Mn5NiSn2N2 (I4/mmm)

This crystal was modelled from Mn3SnN (Pm-3m) by replacing 16.7% of the Mn by Ni in an ordered pattern.

Method
Our DFT code relaxed the cell in r2SCAN, with our DFT code's soft PAW datasets, plane waves to 500 eV, Gaussian smearing of 0.1 eV. A copy was also relaxed with the machine-learned potential SevenNet-l3i5.

Computing times, on virtual CPUs of a shared AMD EPYC server
Method | k-points | One run
r2SCAN (our DFT code) | 7×7×7 | 1.8 min on 1 CPU
HSE06 (VASP) | 6×6×6 | not given
SevenNet-l3i5 | n/a | under 1 s on 1 CPU
PBEsol+DMFT (w2dynamics) | 8×8×8 | not given
One run is the wall time to compute the 10-atom cell from scratch, at fixed geometry with those k-points, plus any analysis of its bands, orbitals and charges, which differs between methods. HSE06 (VASP) takes its exact exchange from every second k-point along each axis. DMFT's k-points and times are for primitive cells, which can have fewer atoms, and one run covers its bands and all the iterations of its loop.

r2SCAN tends to overstate a metal's moments. The formation energy's elemental references include antiferromagnetic fcc Mn. The density of states is a broadened average over interpolated bands, and can be 20% or more from the value at the Fermi level itself. The spins were started parallel, and another order may lie lower.

Structure
The crystal is tetragonal (I4/mmm). Its primitive cell in POSCAR format:
Mn5NiSn2N2
1.0
4.0632 0 4.0651
0 4.0651 4.0651
0 -4.0651 4.0651
N Ni Mn Sn
2 1 5 2
Direct
0.49 0.255 0.755
0.51 0.745 0.245
0 0.5 0
0 0 0.5
0.5 0 0
0.5 0.5 0.5
0.5 0 0.5
0.5 0.5 0
0 0 0
0 0.5 0.5

Stability
At 0 K, r2SCAN finds it unstable, with imaginary vibration at the zone centre (down to 51i cm⁻¹), though PBEsol in our DFT code finds no imaginary vibration at the zone centre.

Properties
Property | Method and value
Formation energy (eV/atom) | r2SCAN gives −0.231, SevenNet-l3i5 gives −0.201
Spin moment per atom (μB) | r2SCAN gives 1.72
Volume per atom (Å³) | r2SCAN gives 13.43, SevenNet-l3i5 gives 11.87
Bulk modulus (GPa) | SevenNet-l3i5 gives 196
Density of states within 0.4 eV of E_F (states/eV per atom) | r2SCAN gives 0.55

It has no band gap in r2SCAN, and the states at the Fermi level are mainly Mn d. Local-orbital WC in the program SIESTA disagrees on the density of states within 0.4 eV of E_F, giving 0.86 states/eV per atom. The hybrid HSE06 in our DFT code has no result, as its electronic state failed the program's own checks. Dynamical mean-field theory (PBEsol+DMFT in w2dynamics; U = 6.8 eV and J = 0.76 eV on Mn d; U = 8.9 eV and J = 0.93 eV on Ni d; a static U of 6 eV on N p) describes the paramagnet at 600 K. Such results depend on U and J, and some true Mott insulators stay metals. The paramagnet is a bad metal, in which d electrons of Mn scatter too strongly to form quasiparticles, so it has no mass enhancement. It has unscreened d moments of up to 3.1 μB.